Relaxed structures: TiSnS4

Hydrostatic pressure was applied to TiSnS4. The atoms and the lattice relaxed at each pressure.

TiSnS4 (P3m1), at 0.5 GPa, relaxed in PBE+D3(BJ) (GPAW):
{"group": "P3m1", "cell": {"a": 3.522, "c": 11.337}, "sites": [["S", "1a", 0, 0, 0.7572], ["S", "1b", "1/3", "2/3", 0.0071], ["S", "1b", "1/3", "2/3", 0.4884], ["S", "1c", "2/3", "1/3", 0.2469], ["Sn", "1c", "2/3", "1/3", 0.623], ["Ti", "1a", 0, 0, 0.1274]]}

TiSnS4 (P3m1), at 1 GPa, relaxed in PBE+D3(BJ) (GPAW):
{"group": "P3m1", "cell": {"a": 3.515, "c": 11.243}, "sites": [["S", "1a", 0, 0, 0.7584], ["S", "1b", "1/3", "2/3", 0.0059], ["S", "1b", "1/3", "2/3", 0.4873], ["S", "1c", "2/3", "1/3", 0.2479], ["Sn", "1c", "2/3", "1/3", 0.623], ["Ti", "1a", 0, 0, 0.1274]]}

TiSnS4 (P3m1), at 1.5 GPa, relaxed in PBE+D3(BJ) (GPAW):
{"group": "P3m1", "cell": {"a": 3.508, "c": 11.161}, "sites": [["S", "1a", 0, 0, 0.7594], ["S", "1b", "1/3", "2/3", 0.005], ["S", "1b", "1/3", "2/3", 0.4863], ["S", "1c", "2/3", "1/3", 0.2488], ["Sn", "1c", "2/3", "1/3", 0.6231], ["Ti", "1a", 0, 0, 0.1274]]}

TiSnS4 (P3m1), at 2 GPa, relaxed in PBE+D3(BJ) (GPAW):
{"group": "P3m1", "cell": {"a": 3.502, "c": 11.089}, "sites": [["S", "1a", 0, 0, 0.7604], ["S", "1b", "1/3", "2/3", 0.0041], ["S", "1b", "1/3", "2/3", 0.4854], ["S", "1c", "2/3", "1/3", 0.2496], ["Sn", "1c", "2/3", "1/3", 0.6231], ["Ti", "1a", 0, 0, 0.1274]]}
